Computed properties of Au4In7Sn (P-43m)

The starting structure is that of AuIn2 (Fm-3m), with 1/8 of the In replaced by Sn in one ordered arrangement.

How was it computed?
Quantum ESPRESSO relaxed the cell in PBE, with GBRV 1.5 ultrasoft PBE pseudopotentials, cutoffs of 60 Ry for the orbitals and 480 Ry for the density, and Gaussian smearing of 0.1 eV. A copy was also relaxed with the machine-learned potential MACE-MPA-0.

Computing times, on virtual CPUs of a shared server
Method | k-points | One run
PBE (Quantum ESPRESSO) | 5×5×5 | 2 min on 8 CPUs
r2SCAN+D3(BJ) (VASP) | 5×5×5 | not given
MACE-MPA-0 | n/a | under 1 s on 1 CPU
One run is the wall time to compute the 12-atom cell from scratch, at fixed geometry with those k-points, plus any analysis of its bands, orbitals and charges, which differs between methods.

The density of states is a broadened average over interpolated bands, and can be 20% or more from the value at the Fermi level itself.

What does the calculation predict?
Property | PBE | MACE-MPA-0
Formation energy (eV/atom) | −0.231 | −0.235
Volume per atom (Å³) | 24.71 | 25.11
Bulk modulus (GPa) | n/a | 54
Density of states within 0.4 eV of E_F (states/eV per atom) | 0.36 | n/a
Highest phonon at Γ (cm⁻¹) | n/a | 131

It has no band gap in PBE. Local-orbital LDA in the program SIESTA disagrees on the volume per atom, giving 22.70 Å³.

What is known of its stability?
At 0 K, local-orbital LDA in the program SIESTA finds no imaginary vibration at the zone centre.

Where are the atoms?
The crystal is cubic (P-43m). Its primitive cell in fractional coordinates:
a, b, c = 6.668, 6.668, 6.668 Å; α, β, γ = 90°, 90°, 90°
In 0 0 0
In 0.5 0 0.5
In 0 0.5 0
In 0 0.5 0.5
In 0.5 0 0
In 0.5 0.5 0
In 0 0 0.5
Sn 0.5 0.5 0.5
Au 0.2495 0.2495 0.2495
Au 0.7505 0.2495 0.7505
Au 0.2495 0.7505 0.7505
Au 0.7505 0.7505 0.2495